Trigonal Ca3NiIrO6 from first principles

The starting structure is that of Sr3NiIrO6 (R-3c), with Sr replaced by Ca.

VASP relaxed the atoms and the lattice in PBE+U, with PBE PAW potentials (O, Ca_pv, Ni_pv, Ir), a 520 eV cutoff, Gaussian smearing of 0.05 eV, U = 6.2 eV on Ni d and 4×4×4 k-points along the computed cell's own vectors. r2SCAN was run once at that geometry, with no U, from the same starting spins. The spins are collinear and spin–orbit coupling is left out, so no moment has an orbital part. An atom's moment is the part within a sphere round it, so the atoms' moments needn't add up to the cell's. In a test, such moments on V to Ni lay typically 0.2 to 0.4 μB from measured ordered moments. In a test, a search of spin orders like the one below ended with antiparallel spins for three in four known antiferromagnets, and with parallel ones for seven in eight ferromagnets.

Computing times, on virtual CPUs of a shared server
Method | k-points | Work | Runs | Total CPU time
PBE+U (VASP) | 4×4×4 | 1 cell of 22 atoms, relaxed | 7 | 6 h
r2SCAN (VASP) | 4×4×4 | 1 cell of 22 atoms, fixed geometry | 1 | 54 min
A total includes any relaxation, mostly from another method's geometry, and further runs for band edges, spin states, other properties or references, whose cells and meshes can differ.

In a metal, r2SCAN tends to overstate moments. The PBE+U formation energy is against the pure elements, each relaxed by the same method but with no U on Ni. It includes the fitted corrections of Wang et al. (2021) that the Materials Project uses: −0.687 eV for each O and −2.541 eV for each Ni. In a test on known compounds, such values lay typically 0.05 eV per atom from measured enthalpies, and over 0.18 in one case of ten. It doesn't show whether the crystal is stable against other compounds.

The crystal is trigonal (R-3c). Its 22-atom cell in JSON:
{"lattice_angstrom": [[4.6105, 2.6619, 3.6887], [-4.6105, 2.6619, 3.6887], [0.0, -5.3238, 3.6887]], "species": ["O", "O", "O", "O", "O", "O", "O", "O", "O", "O", "O", "O", "Ca", "Ca", "Ca", "Ca", "Ca", "Ca", "Ni", "Ni", "Ir", "Ir"], "fractional": [[0.2977, 0.0866, 0.9596], [0.0866, 0.9596, 0.2977], [0.9596, 0.2977, 0.0866], [0.5404, 0.4134, 0.2023], [0.4134, 0.2023, 0.5404], [0.2023, 0.5404, 0.4134], [0.7023, 0.9134, 0.0404], [0.9134, 0.0404, 0.7023], [0.0404, 0.7023, 0.9134], [0.4596, 0.5866, 0.7977], [0.7977, 0.4596, 0.5866], [0.5866, 0.7977, 0.4596], [0.25, 0.8892, 0.6108], [0.1108, 0.3892, 0.75], [0.6108, 0.25, 0.8892], [0.75, 0.1108, 0.3892], [0.3892, 0.75, 0.1108], [0.8892, 0.6108, 0.25], [0.25, 0.25, 0.25], [0.75, 0.75, 0.75], [0.0, 0.0, 0.0], [0.5, 0.5, 0.5]]}

Spin moments in μB, in the same order of atoms:
PBE+U: −0.02 −0.02 −0.02 −0.02 −0.02 −0.02 −0.02 −0.02 −0.02 −0.02 −0.02 −0.02 0.01 0.01 0.01 0.01 0.01 0.01 1.75 1.75 −0.57 −0.57
r2SCAN: −0.01 −0.01 −0.01 −0.01 −0.01 −0.01 −0.01 −0.01 −0.01 −0.01 −0.01 −0.01 0.01 0.01 0.01 0.01 0.01 0.01 1.58 1.58 −0.55 −0.55

Net spin moment of the 22-atom cell: PBE+U gives 2.01 μB, r2SCAN gives 2.00 μB
Formation energy: PBE+U gives −2.345 eV/atom
Volume: PBE+U gives 12.35 Å³ per atom

In PBE+U the state given has antiparallel spins that don't cancel, and no gap or one of under 0.1 eV. Its spins started with sizes of 3 μB on Ni and 1 μB on Ir. The crystal was first relaxed from a start with parallel spins, and two other patterns of signs were then tried at that geometry. The lower lay 27 meV per atom of Ir or Ni below the first state, so it was relaxed in its turn and is the one given. The first had parallel spins, with a net moment of 5.96 μB for this cell. An order that wasn't tried may lie lower. The relaxation kept the symmetry of the atoms and their starting spins. Any distortions of under 0.02 Å were then averaged out.